TiCoCuSn (F-43m)

TiCoCuSn was built from TiRhCuSn (F-43m) by replacing Rh by Co.

The geometry is from r2SCAN (VASP, 500 eV cutoff) under symmetry constraints. Single-point runs followed with the hybrid HSE06 (VASP). Values from PBEsol (VASP) follow a separate relaxation.

Computing times, on virtual CPUs of a shared Intel Xeon server
Method | k-points | One run
r2SCAN (VASP) | 11×11×11 | not given
r2SCAN (GPAW) | 11×11×11 | 3.4 min on 2 CPUs
PBEsol (VASP) | 11×11×11 | not given
SCAN (VASP) | 11×11×11 | not given
HSE06 (VASP) | 10×10×10 | not given
MN15 (VASP) | 4×4×4 | not given
One run is the wall time to compute the 4-atom cell from scratch, at fixed geometry with those k-points, plus any analysis of its bands, orbitals and charges, which differs between methods. HSE06 (VASP) takes its exact exchange from every second k-point along each axis. Semilocal runs correct the energies, forces and stresses of MN15 (VASP) for a coarse k-mesh, and a single run's time leaves them out.

The properties listed below are for a state with no moment on Co. The thermal expansion is from quasi-harmonic theory to first order, for the perfect crystal. Against 85 measured crystals, PBEsol's mean coefficient was typically 8% off in insulators and 12% in metals, mostly too low, and one time in ten a quarter off or more. The phonons were computed in supercells, with k-meshes of their own. The heat capacity is that of harmonic phonons and any free electrons at the static lattice, with the work of expansion. Against 97 measured crystals, PBEsol's heat capacity was typically 1.5% off, and one time in ten 5% or more.

Cubic, F-43m (No. 216), with a = 6.102 Å
Ti 4a (0, 0, 0)
Cu 4d (1/4, 1/4, 3/4)
Co 4c (1/4, 1/4, 1/4)
Sn 4b (0, 0, 1/2)

Property | r2SCAN | HSE06 | PBEsol
Band gap (eV) | 0.11 | 0.32 | 0.06
Formation energy (eV/atom) | −0.208 | n/a | −0.307
Volume per atom (Å³) | 14.20 | n/a | 13.97
Mean linear thermal expansion coefficient at 300 K (10⁻⁶/K) | n/a | n/a | 13.2
Heat capacity at constant pressure at 300 K (J/(K·mol of atoms)) | n/a | n/a | 24.2

MN15 typically makes a semiconductor's gap 1.1 eV too wide. The hybrid MN15 in the program VASP disagrees on the band gap, giving 1.64 eV. VdW-DF2 in the program VASP disagrees on the volume per atom, giving 15.62 Å³.

At 0 K, PBEsol finds no imaginary vibration at the zone centre.